Monoclinic Ba2Cu2Cr2Te5S from first principles

Ba2Cu2Cr2Te5S was modelled from BaCuCrTe3 (P21/m) by replacing 16.7% of the Te by S in an ordered pattern.

Method
The DFT code relaxed the cell in r2SCAN, with the DFT code's soft PAW datasets, plane waves to 500 eV, Gaussian smearing of 0.1 eV. A copy was also relaxed with PBEsol.

Computing times, on virtual CPUs of a shared AMD EPYC server
Method | k-points | One run
r2SCAN | 4×8×4 | 4.9 min on 2 CPUs
PBEsol | 4×8×4 | 2.5 min on 2 CPUs
HSE06 | 4×8×4 | 3 min on 16 CPUs
PBEsol+DMFT (w2dynamics) | 8×4×4 | not given
One run is the wall time to compute the 12-atom cell from scratch, at fixed geometry with those k-points, plus any analysis of its bands, orbitals and charges, which differs between methods. DMFT's k-points and times are for primitive cells, which can have fewer atoms, and one run covers its bands and all the iterations of its loop.

The formation energy's elemental references include the S8 molecule. The density of states is a broadened average over interpolated bands, and can be 20% or more from the value at the Fermi level itself. Bulk Ba2Cu2Cr2Te5S was computed with parallel spins. At its relaxed geometry under PBEsol, the lower of two antiparallel starts ends within 15 meV per magnetic atom, so the true order is left open.

Structure
data_Ba2Cu2Cr2Te5S
_symmetry_space_group_name_H-M 'Pm'
_symmetry_Int_Tables_number 6
_cell_length_a 7.995
_cell_length_b 4.151
_cell_length_c 10.523
_cell_angle_alpha 90
_cell_angle_beta 109.27
_cell_angle_gamma 90
loop_
_atom_site_label
_atom_site_fract_x
_atom_site_fract_y
_atom_site_fract_z
Cr1 0.6607 0.5 0.1532
Cr2 0.3116 0 0.8392
Cu1 0.0709 0.5 0.5857
Cu2 0.9319 0 0.4212
S1 0.1091 0.5 0.8141
Te1 0.8928 0 0.1591
Te2 0.5573 0.5 0.8784
Te3 0.4173 0 0.1153
Te4 0.7321 0.5 0.4365
Te5 0.2704 0 0.5686
Ba1 0.2439 0.5 0.3049
Ba2 0.8021 0 0.7236

Properties
Property | Method and value
Formation energy (eV/atom) | r2SCAN gives −0.944, PBEsol gives −0.700
Spin moment per atom (μB) | r2SCAN gives 0.50, PBEsol gives 0.50
Volume per atom (Å³) | r2SCAN gives 27.47, PBEsol gives 25.81
Density of states within 0.4 eV of E_F (states/eV per atom) | r2SCAN gives 0.21, PBEsol gives 0.21

It has no band gap in r2SCAN, and the states at the Fermi level are mainly Te p and Cr d. Dynamical mean-field theory (PBEsol+DMFT in w2dynamics; U = 4.5 eV and J = 0.7 eV on Cr d; a static U of 3 eV on S p and 2 eV on Te p) describes the paramagnet at 600 K. Such results depend on U and J, and a gap is typically 0.6 eV off. The paramagnet is an insulator, whose states are 3% Cr d just below the gap and 41% just above. It has a gap of about 0.3 eV and unscreened d moments of up to 3.4 μB.

Stability
At 0 K, the machine-learned potential SevenNet-0 finds a vibration that is very soft or unstable.